Relaxed structures: B10N8AsP

In B10N8AsP, every B atom was replaced by Al or Ga. Each began in the structure of B10N8AsP, and the atoms and the lattice relaxed within its symmetry.

B10N8AsP (C222), relaxed in r2SCAN (VASP):
{"group": "C222", "cell": {"a": 3.829, "b": 19.256, "c": 3.829}, "sites": [["As", "2c", 0, 0.5, 0.5], ["B", "4k", 0.25, 0.25, 0.7503], ["B", "8l", 0.2431, 0.0683, 0.757], ["B", "8l", 0.2488, 0.3413, 0.2513], ["N", "4g", 0, 0.2042, 0], ["N", "4g", 0, 0.3867, 0], ["N", "4h", 0, 0.1133, 0.5], ["N", "4h", 0, 0.2956, 0.5], ["P", "2a", 0, 0, 0]]}

Al10N8AsP (C222), relaxed in PBEsol (VASP):
{"group": "C222", "cell": {"a": 4.577, "b": 23.218, "c": 4.577}, "sites": [["Al", "4k", 0.25, 0.25, 0.7501], ["Al", "8l", 0.242, 0.428, 0.7421], ["Al", "8l", 0.2497, 0.3392, 0.2506], ["As", "2a", 0, 0, 0], ["N", "4g", 0, 0.2053, 0], ["N", "4g", 0, 0.3839, 0], ["N", "4h", 0, 0.116, 0.5], ["N", "4h", 0, 0.2943, 0.5], ["P", "2c", 0, 0.5, 0.5]]}

Ga10N8AsP (C222), relaxed in PBEsol (VASP):
{"group": "C222", "cell": {"a": 4.711, "b": 23.465, "c": 4.711}, "sites": [["As", "2a", 0, 0, 0], ["Ga", "4k", 0.25, 0.25, 0.7495], ["Ga", "8l", 0.2445, 0.4323, 0.7446], ["Ga", "8l", 0.2491, 0.1593, 0.249], ["N", "4g", 0, 0.2048, 0], ["N", "4g", 0, 0.3862, 0], ["N", "4h", 0, 0.1138, 0.5], ["N", "4h", 0, 0.2956, 0.5], ["P", "2c", 0, 0.5, 0.5]]}
